Relaxed structures: IrSn

In IrSn, every Sn atom was replaced by Ga, Ge or Sb. Each began in the structure of IrSn, and the atoms and the lattice relaxed within its symmetry.

IrSn (P63/mmc), relaxed in MS1 (VASP):
{"group": "P6_3/mmc", "cell": {"a": 3.984, "c": 5.55}, "sites": [["Ir", "2a", 0, 0, 0], ["Sn", "2c", "1/3", "2/3", 0.25]]}

IrGa (P63/mmc), unstable to distortion according to a learned potential, relaxed in LDA (GPAW):
{"group": "P6_3/mmc", "cell": {"a": 3.506, "c": 5.799}, "sites": [["Ga", "2c", "1/3", "2/3", 0.25], ["Ir", "2a", 0, 0, 0]]}

IrGa (P63/mmc), unstable to distortion according to a learned potential, relaxed in MS1 (VASP):
{"group": "P6_3/mmc", "cell": {"a": 3.522, "c": 5.821}, "sites": [["Ga", "2c", "1/3", "2/3", 0.25], ["Ir", "2a", 0, 0, 0]]}

IrGa (P63/mmc), unstable to distortion according to a learned potential, relaxed in LAK (VASP):
{"group": "P6_3/mmc", "cell": {"a": 3.594, "c": 5.916}, "sites": [["Ga", "2c", "1/3", "2/3", 0.25], ["Ir", "2a", 0, 0, 0]]}

IrGe (P63/mmc), unstable to distortion according to a learned potential, relaxed in MS1 (VASP):
{"group": "P6_3/mmc", "cell": {"a": 3.675, "c": 5.422}, "sites": [["Ge", "2c", "1/3", "2/3", 0.25], ["Ir", "2a", 0, 0, 0]]}

IrGe (P63/mmc), unstable to distortion according to a learned potential, relaxed in LAK (VASP):
{"group": "P6_3/mmc", "cell": {"a": 3.724, "c": 5.549}, "sites": [["Ge", "2c", "1/3", "2/3", 0.25], ["Ir", "2a", 0, 0, 0]]}

IrSb (P63/mmc), relaxed in MS1 (VASP):
{"group": "P6_3/mmc", "cell": {"a": 4.017, "c": 5.494}, "sites": [["Ir", "2a", 0, 0, 0], ["Sb", "2c", "1/3", "2/3", 0.25]]}

IrSb (P63/mmc), relaxed in LAK (VASP):
{"group": "P6_3/mmc", "cell": {"a": 4.072, "c": 5.627}, "sites": [["Ir", "2a", 0, 0, 0], ["Sb", "2c", "1/3", "2/3", 0.25]]}

IrGe (P63/mmc), held on the lattice of IrSn, relaxed in r2SCAN (VASP):
{"group": "P6_3/mmc", "cell": {"a": 3.993, "c": 5.642}, "sites": [["Ge", "2c", "1/3", "2/3", 0.25], ["Ir", "2a", 0, 0, 0]]}

IrGe (P63/mmc), held on the lattice of IrSn, relaxed in PBEsol (VASP):
{"group": "P6_3/mmc", "cell": {"a": 3.98, "c": 5.599}, "sites": [["Ge", "2c", "1/3", "2/3", 0.25], ["Ir", "2a", 0, 0, 0]]}

IrGe (P63/mmc), held on the lattice of IrSn, relaxed in LDA (GPAW):
{"group": "P6_3/mmc", "cell": {"a": 3.939, "c": 5.556}, "sites": [["Ge", "2c", "1/3", "2/3", 0.25], ["Ir", "2a", 0, 0, 0]]}

IrGe (P63/mmc), held on the lattice of IrSn, relaxed in MS1 (VASP):
{"group": "P6_3/mmc", "cell": {"a": 3.984, "c": 5.55}, "sites": [["Ge", "2c", "1/3", "2/3", 0.25], ["Ir", "2a", 0, 0, 0]]}

IrGe (P63/mmc), held on the lattice of IrSn, relaxed in LAK (VASP):
{"group": "P6_3/mmc", "cell": {"a": 4.041, "c": 5.713}, "sites": [["Ge", "2c", "1/3", "2/3", 0.25], ["Ir", "2a", 0, 0, 0]]}
